Orthorhombic CaLaPtCu from first principles

This crystal was built from CaLaPdCu (Amm2) by replacing Pd by Pt.

Method
Our DFT code relaxed the cell in r2SCAN, with our DFT code's soft PAW datasets, plane waves to 500 eV, Gaussian smearing of 0.1 eV. A copy was also relaxed with the hybrid HSE06 (our DFT code), PBEsol (our DFT code) and the machine-learned potential SevenNet-0.

Computing times, on virtual CPUs of a shared Intel Xeon server
Method | k-points | One run
r2SCAN (our DFT code) | 8×10×10 | 4.3 min on 2 CPUs
PBEsol (our DFT code) | 8×10×10 | 73 s on 1 CPU
MS-B86bl (VASP) | 8×10×10 | not given
r2SCAN+rVV10 (our DFT code) | 8×10×10 | 3.1 min on 1 CPU
HSE12s (our DFT code) | 7×8×8 | 3.3 min on 6 CPUs
HSE06 (our DFT code) | 7×8×8 | 3 min on 4 CPUs
SevenNet-0 | n/a | under 1 s on 1 CPU
One run is the wall time to compute the 4-atom cell from scratch, at fixed geometry with those k-points, plus any analysis of its bands, orbitals and charges, which differs between methods.

The Fermi velocity is from interpolated bands, which at times puts it 10 to 20% too low. HSE06 tends to make a metal's bands too wide and its moments too large, so a GGA is often nearer to measurement. The density of states is a broadened average over interpolated bands, and can be 20% or more from the value at the Fermi level itself.

Properties
Property | r2SCAN | HSE06 | PBEsol | SevenNet-0
Formation energy (eV/atom) | −0.690 | −0.694 | −0.599 | −0.683
Volume per atom (Å³) | 24.27 | 24.78 | 23.42 | 24.13
Bulk modulus (GPa) | n/a | n/a | 63 | 58
Density of states at E_F (states/eV per atom) | 0.68 | 0.56 | 0.69 | n/a
Shear modulus (GPa) | n/a | n/a | 25 | 15
Debye temperature from elasticity (K) | n/a | n/a | 208 | 165
Highest phonon at Γ (cm⁻¹) | 181 | 175 | 184 | 149
Mean Fermi velocity (10⁵ m/s) | 3.8 | 4.1 | 3.8 | n/a

It has no band gap in r2SCAN. It has none in HSE12s or HSE06 either.

Stability
At 0 K, r2SCAN finds no imaginary vibration at the zone centre.

Structure
The crystal is orthorhombic (Amm2). Its primitive cell in extended XYZ format, in Å:
4
Lattice="4.3129 0 0 0 2.0417 5.5133 0 -2.0417 5.5133" pbc="T T T"
Ca 0 0 0.014
Cu 2.156 0 4.745
Pt 0 0 3.157
La 2.156 0 7.983